Relaxed structures: CoCu2

Films of CoCu2 with (110) faces were cut to different thicknesses. Each has the bulk's composition, and bare surfaces. Indices refer to the conventional cell of the ordered crystal (I4/mmm). On the cubic axes of the simpler crystal in which Co and Cu aren't told apart, (110) is of the type {100}. The in-plane lattice was held at the bulk's, and all atoms relaxed.

The (110) surface of CoCu2 (I4/mmm), 3.5 Å film, spin-polarized, relaxed in PBEsol:
6
Lattice="3.4677 0 0 -1.7339 5.5014 0 0 0 14.7339" pbc="T T F"
Cu 0 1.862 6.489
Cu 1.734 3.64 6.489
Co 1.734 0 6.679
Co 0 0 8.054
Cu 1.734 1.862 8.245
Cu 0 3.64 8.245

The (110) surface of CoCu2 (I4/mmm), 5.2 Å film, spin-polarized, relaxed in PBEsol:
9
Lattice="3.4677 0 0 -1.7339 5.5014 0 0 0 16.4677" pbc="T T F"
Cu 0 1.819 6.485
Cu 1.734 3.683 6.485
Co 1.734 0 6.648
Co 0 0 8.234
Cu 1.734 1.875 8.234
Cu 0 3.627 8.234
Co 1.734 0 9.82
Cu 0 1.819 9.982
Cu 1.734 3.683 9.982

The (110) surface of CoCu2 (I4/mmm), 6.9 Å film, spin-polarized, relaxed in PBEsol:
12
Lattice="3.4677 0 0 -1.7339 5.5014 0 0 0 18.2016" pbc="T T F"
Cu 0 1.836 6.486
Cu 1.734 3.665 6.486
Co 1.734 0 6.653
Co 0 0 8.154
Cu 1.734 1.837 8.232
Cu 0 3.664 8.232
Co 1.734 0 10.047
Cu 0 1.837 9.969
Cu 1.734 3.664 9.969
Co 0 0 11.549
Cu 1.734 1.836 11.715
Cu 0 3.665 11.715

The (110) surface of CoCu2 (I4/mmm), 8.7 Å film, spin-polarized, relaxed in PBEsol:
15
Lattice="3.4677 0 0 -1.7339 5.5014 0 0 0 19.9354" pbc="T T F"
Cu 0 1.83 6.485
Cu 1.734 3.671 6.485
Co 1.734 0 6.645
Co 0 0 8.176
Cu 1.734 1.848 8.231
Cu 0 3.653 8.231
Co 1.734 0 9.968
Cu 0 1.804 9.968
Cu 1.734 3.698 9.968
Cu 1.734 1.848 11.704
Cu 0 3.653 11.704
Co 0 0 11.759
Co 1.734 0 13.291
Cu 0 1.83 13.45
Cu 1.734 3.671 13.45
